Relaxed structures: Fe6Co

Films of Fe6Co were cut with (001) or (101) faces. Each has the bulk's composition, and bare surfaces. Indices refer to the conventional cell of the ordered crystal (I4/mmm). On the cubic axes of the simpler crystal in which Fe and Co aren't told apart, (001) is of the type {100} and (101) is of the type {710}. The in-plane lattice was held at the bulk's, and all atoms relaxed.

Fe6Co (I4/mmm), spin-polarized, relaxed in PBEsol:
{"group": "I4/mmm", "cell": {"a": 2.795, "c": 19.624}, "sites": [["Co", "2a", 0, 0, 0], ["Fe", "4e", 0, 0, 0.1437], ["Fe", "4e", 0, 0, 0.2856], ["Fe", "4e", 0, 0, 0.4286]]}

The (001) surface of Fe6Co (I4/mmm), 9.8 Å film, spin-polarized, relaxed in PBEsol:
7
Lattice="2.7948 0 0 0 2.7948 0 0 0 21.4131" pbc="T T F"
Fe 0 0 6.51
Fe 1.397 1.397 7.869
Fe 0 0 9.307
Co 1.397 1.397 10.707
Fe 0 0 12.107
Fe 1.397 1.397 13.544
Fe 0 0 14.903

The (001) surface of Fe6Co (I4/mmm), 9.8 Å film, spin-polarized, relaxed in r2SCAN:
7
Lattice="2.8448 0 0 0 2.8448 0 0 0 21.4131" pbc="T T F"
Fe 0 0 6.464
Fe 1.422 1.422 7.822
Fe 0 0 9.309
Co 1.422 1.422 10.707
Fe 0 0 12.104
Fe 1.422 1.422 13.591
Fe 0 0 14.949

The (101) surface of Fe6Co (I4/mmm), 8.3 Å film, spin-polarized, relaxed in PBEsol:
21
Lattice="2.7948 0 0 -1.3974 9.9109 0 0 0 20.9057" pbc="T T F"
Fe 1.397 1.166 6.565
Fe 1.397 3.985 6.916
Fe 1.397 6.821 7.288
Co 1.397 9.53 7.674
Fe 0 2.402 8.049
Fe 0 5.187 8.445
Fe 0 7.94 8.863
Fe 1.397 0.775 9.246
Fe 1.397 3.58 9.663
Fe 1.397 6.349 10.067
Co 1.397 9.123 10.453
Fe 0 1.985 10.839
Fe 0 4.755 11.242
Fe 0 7.559 11.66
Fe 1.397 0.395 12.042
Fe 1.397 3.148 12.46
Fe 1.397 5.933 12.856
Co 1.397 8.716 13.232
Fe 0 1.513 13.617
Fe 0 4.35 13.99
Fe 0 7.168 14.34

The (101) surface of Fe6Co (I4/mmm), 8.3 Å film, spin-polarized, relaxed in r2SCAN:
21
Lattice="2.8448 0 0 -1.4224 10.1328 0 0 0 20.9057" pbc="T T F"
Fe 1.422 1.19 6.538
Fe 1.422 4.067 6.865
Fe 1.422 6.964 7.254
Co 1.422 9.732 7.654
Fe 0 2.445 8.012
Fe 0 5.299 8.4
Fe 0 8.141 8.847
Fe 1.422 0.775 9.234
Fe 1.422 3.659 9.643
Fe 1.422 6.483 10.048
Co 1.422 9.327 10.453
Fe 0 2.038 10.857
Fe 0 4.862 11.263
Fe 0 7.746 11.672
Fe 1.422 0.38 12.059
Fe 1.422 3.222 12.506
Fe 1.422 6.076 12.894
Co 1.422 8.922 13.252
Fe 0 1.557 13.652
Fe 0 4.455 14.041
Fe 0 7.331 14.368
